Relaxed structures: ScNbSi

The amount of Al in ScNbSi was varied, by putting it in place of one Si atom in cells of 36, 24 and 12 atoms. In each cell the atoms and the lattice relaxed.

ScNbSi (Fmmm), relaxed in PBEsol (GPAW):
{"group": "Fmmm", "cell": {"a": 5.128, "b": 8.749, "c": 9.186}, "sites": [["Nb", "8i", 0, 0, 0.1534], ["Sc", "8h", 0, 0.1612, 0.5], ["Si", "8f", 0.25, 0.25, 0.25]]}

Al substituting for Si in ScNbSi (Fmmm), 8.33% Al, relaxed in r2SCAN (VASP):
{"group": "C222", "cell": {"a": 8.839, "b": 15.52, "c": 9.32}, "sites": [["Al", "2b", 0, 0.5, 0], ["Nb", "4k", 0.25, 0.25, 0.5949], ["Nb", "4k", 0.25, 0.25, 0.906], ["Nb", "8l", 0.2465, 0.0855, 0.0976], ["Nb", "8l", 0.2497, 0.0837, 0.405], ["Sc", "8l", 0.0877, 0.0832, 0.7507], ["Sc", "8l", 0.0882, 0.2497, 0.25], ["Sc", "8l", 0.0889, 0.4156, 0.7475], ["Si", "2a", 0, 0, 0], ["Si", "2c", 0, 0.5, 0.5], ["Si", "2d", 0, 0, 0.5], ["Si", "4g", 0, 0.1676, 0], ["Si", "4g", 0, 0.334, 0], ["Si", "4h", 0, 0.1665, 0.5], ["Si", "4h", 0, 0.3326, 0.5]]}

Al substituting for Si in ScNbSi (Fmmm), 8.33% Al, relaxed in PBEsol (GPAW):
{"group": "C222", "cell": {"a": 8.779, "b": 15.431, "c": 9.188}, "sites": [["Al", "2b", 0, 0.5, 0], ["Nb", "4k", 0.25, 0.25, 0.5961], ["Nb", "4k", 0.25, 0.25, 0.9046], ["Nb", "8l", 0.2465, 0.0856, 0.0993], ["Nb", "8l", 0.2498, 0.0837, 0.4034], ["Sc", "8l", 0.0885, 0.0832, 0.7508], ["Sc", "8l", 0.0889, 0.2497, 0.25], ["Sc", "8l", 0.0898, 0.4154, 0.7472], ["Si", "2a", 0, 0, 0], ["Si", "2c", 0, 0.5, 0.5], ["Si", "2d", 0, 0, 0.5], ["Si", "4g", 0, 0.1675, 0], ["Si", "4g", 0, 0.3339, 0], ["Si", "4h", 0, 0.1665, 0.5], ["Si", "4h", 0, 0.3326, 0.5]]}

Al substituting for Si in ScNbSi (Fmmm), 12.5% Al, relaxed in r2SCAN (VASP):
{"group": "I222", "cell": {"a": 8.856, "b": 9.324, "c": 10.361}, "sites": [["Al", "2d", 0, 0.5, 0], ["Nb", "8k", 0.2465, 0.0974, 0.371], ["Nb", "8k", 0.2496, 0.4057, 0.3743], ["Sc", "8k", 0.0879, 0.2496, 0.6244], ["Sc", "8k", 0.089, 0.2477, 0.1267], ["Si", "2a", 0, 0, 0], ["Si", "2b", 0, 0.5, 0.5], ["Si", "2c", 0, 0, 0.5], ["Si", "4i", 0, 0, 0.2498], ["Si", "4j", 0, 0.5, 0.2492]]}

Al substituting for Si in ScNbSi (Fmmm), 12.5% Al, relaxed in PBEsol (GPAW):
{"group": "I222", "cell": {"a": 8.792, "b": 9.193, "c": 10.305}, "sites": [["Al", "2d", 0, 0.5, 0], ["Nb", "8k", 0.2465, 0.0989, 0.3713], ["Nb", "8k", 0.2498, 0.4043, 0.3747], ["Sc", "8k", 0.0883, 0.2495, 0.6244], ["Sc", "8k", 0.0898, 0.2474, 0.1268], ["Si", "2a", 0, 0, 0], ["Si", "2b", 0, 0.5, 0.5], ["Si", "2c", 0, 0, 0.5], ["Si", "4i", 0, 0, 0.2498], ["Si", "4j", 0, 0.5, 0.2494]]}

Al substituting for Si in ScNbSi (Fmmm), 25% Al, relaxed in r2SCAN (VASP):
{"group": "C222", "cell": {"a": 8.903, "b": 9.323, "c": 5.207}, "sites": [["Al", "2d", 0, 0, 0.5], ["Nb", "8l", 0.2467, 0.4037, 0.76], ["Sc", "8l", 0.0888, 0.2531, 0.2472], ["Si", "2a", 0, 0, 0], ["Si", "2b", 0, 0.5, 0], ["Si", "2c", 0, 0.5, 0.5]]}

Al substituting for Si in ScNbSi (Fmmm), 25% Al, relaxed in PBEsol (GPAW):
{"group": "C222", "cell": {"a": 8.833, "b": 9.193, "c": 5.181}, "sites": [["Al", "2d", 0, 0, 0.5], ["Nb", "8l", 0.2466, 0.4017, 0.7594], ["Sc", "8l", 0.0892, 0.2534, 0.247], ["Si", "2a", 0, 0, 0], ["Si", "2b", 0, 0.5, 0], ["Si", "2c", 0, 0.5, 0.5]]}
